Crystal record: Au3Sn4 (C2/m)

The starting structure is a calculated one from the Alexandria database (agm002243638).

VASP relaxed the cell in PBEsol, with PBE PAW potentials (Sn_d, Au), a 500 eV cutoff, Gaussian smearing of 0.1 eV. A copy was also relaxed with the machine-learned potential PET-OMAD-S and r2SCAN (VASP).

Computing times, on virtual CPUs of a shared AMD EPYC server
Method | k-points | One run
PBEsol (VASP) | 10×10×4 | 3.6 min on 4 CPUs
OFR2 (VASP) | 10×10×4 | 3.2 min on 6 CPUs
r2SCAN (VASP) | 10×10×4 | 2.7 min on 12 CPUs
HSE06 (VASP) | 8×8×4 | 40 min on 16 CPUs
PET-OMAD-S | n/a | under 1 s on 1 CPU
One run is the wall time to compute the 7-atom cell from scratch, at fixed geometry with those k-points, plus any analysis of its bands, orbitals and charges, which differs between methods. HSE06 (VASP) takes its exact exchange from every second k-point along each axis.

The relaxed crystal lies within 0.1 Å of the higher symmetry R-3m. In a test of crystals so near a higher symmetry, about one in twenty had stopped over 1 meV per atom short of its minimum. The density of states is a broadened average over interpolated bands, and can be 20% or more from the value at the Fermi level itself.

The crystal is monoclinic (C2/m). Its primitive cell in extended XYZ format, in Å:
7
Lattice="3.9158 -2.2633 0.0289 3.9158 2.2633 0.0289 -2.6961 0 9.2657" pbc="T T T"
Sn -0.053 0 5.633
Sn 5.188 0 3.69
Sn 2.603 0 1.256
Sn 2.533 0 8.067
Au 0 0 0
Au -0.025 0 2.783
Au 5.16 0 6.541

Property | Method and value
Formation energy (eV/atom) | PBEsol gives −0.193, PET-OMAD-S gives −0.186, r2SCAN gives −0.100
Volume per atom (Å³) | PBEsol gives 23.51, PET-OMAD-S gives 23.44, r2SCAN gives 24.03
Bulk modulus (GPa) | PET-OMAD-S gives 79
Density of states at E_F (states/eV per atom) | PBEsol gives 0.38, r2SCAN gives 0.36

It has no band gap in PBEsol. It has none in HSE06 either.

At 0 K, PET-OMAD-S finds a vibration that is very soft or unstable.